Relaxed structures: MnTe2

Sheets with different numbers of (0001) layers were taken from layered MnTe2, stacked as in the bulk. Each sheet stands free in vacuum, and its atoms and in-plane lattice relaxed.

MnTe2 (P-3m1), spin-polarized, relaxed in rVV10 (VASP) (doubtful):
{"group": "P-3m1", "cell": {"a": 3.933, "c": 6.029}, "sites": [["Mn", "1a", 0, 0, 0], ["Te", "2d", "1/3", "2/3", 0.2519]]}

MnTe2 (P-3m1), spin-polarized, relaxed in LDA (our DFT code) (doubtful):
{"group": "P-3m1", "cell": {"a": 3.659, "c": 5.869}, "sites": [["Mn", "1a", 0, 0, 0], ["Te", "2d", "1/3", "2/3", 0.2548]]}

A sheet of MnTe2 (P-3m1), 1 layer, spin-polarized, relaxed in rVV10 (VASP):
3
Lattice="3.7698 0 0 -1.8849 3.2647 0 0 0 16.0364" pbc="T T F"
Te 1.885 1.088 6.425
Mn 0 0 8.018
Te 0 2.176 9.611

A sheet of MnTe2 (P-3m1), 1 layer, spin-polarized, relaxed in LDA (our DFT code):
3
Lattice="3.5416 0 0 -1.7708 3.0671 0 0 0 16.0364" pbc="T T F"
Te 1.771 1.022 6.436
Mn 0 0 8.018
Te 0 2.045 9.6

A sheet of MnTe2 (P-3m1), 1 layer, spin-polarized, relaxed in r2SCAN+rVV10 (our DFT code):
3
Lattice="3.7825 0 0 -1.8912 3.2757 0 0 0 16.0364" pbc="T T F"
Te 1.891 1.092 6.434
Mn 0 0 8.018
Te 0 2.184 9.602

A sheet of MnTe2 (P-3m1), 2 layers, spin-polarized, relaxed in rVV10 (VASP):
6
Lattice="3.8224 0 0 -1.9112 3.3103 0 0 0 22.061" pbc="T T F"
Te 1.911 1.103 6.27
Mn 0 0 7.861
Te 0 2.207 9.425
Te 1.911 1.103 12.636
Mn 0 0 14.2
Te 0 2.207 15.791

A sheet of MnTe2 (P-3m1), 2 layers, spin-polarized, relaxed in LDA (our DFT code):
6
Lattice="3.603 0 0 -1.8015 3.1203 0 0 0 22.061" pbc="T T F"
Te 1.801 1.04 6.483
Mn 0 0 8.051
Te 0 2.08 9.563
Te 1.801 1.04 12.498
Mn 0 0 14.01
Te 0 2.08 15.578

A sheet of MnTe2 (P-3m1), 2 layers, spin-polarized, relaxed in r2SCAN+rVV10 (our DFT code):
6
Lattice="3.8489 0 0 -1.9244 3.3332 0 0 0 22.061" pbc="T T F"
Te 1.924 1.111 6.426
Mn 0 0 7.978
Te 0 2.222 9.515
Te 1.924 1.111 12.546
Mn 0 0 14.083
Te 0 2.222 15.634

A sheet of MnTe2 (P-3m1), 3 layers, spin-polarized, relaxed in rVV10 (VASP):
9
Lattice="3.8809 0 0 -1.9404 3.3609 0 0 0 28.0856" pbc="T T F"
Te 1.94 1.12 6.35
Mn 0 0 7.905
Te 0 2.241 9.447
Te 1.94 1.12 12.496
Mn 0 0 14.043
Te 0 2.241 15.59
Te 1.94 1.12 18.639
Mn 0 0 20.181
Te 0 2.241 21.735

A sheet of MnTe2 (P-3m1), 3 layers, spin-polarized, relaxed in LDA (our DFT code):
9
Lattice="3.6189 0 0 -1.8094 3.134 0 0 0 28.0856" pbc="T T F"
Te 1.809 1.045 6.545
Mn 0 0 8.105
Te 0 2.089 9.609
Te 1.809 1.045 12.529
Mn 0 0 14.043
Te 0 2.089 15.557
Te 1.809 1.045 18.476
Mn 0 0 19.981
Te 0 2.089 21.541

A sheet of MnTe2 (P-3m1), 3 layers, spin-polarized, relaxed in r2SCAN+rVV10 (our DFT code):
9
Lattice="3.8847 0 0 -1.9423 3.3642 0 0 0 28.0856" pbc="T T F"
Te 1.942 1.121 6.564
Mn 0 0 8.081
Te 0 2.243 9.607
Te 1.942 1.121 12.513
Mn 0 0 14.043
Te 0 2.243 15.572
Te 1.942 1.121 18.479
Mn 0 0 20.004
Te 0 2.243 21.522
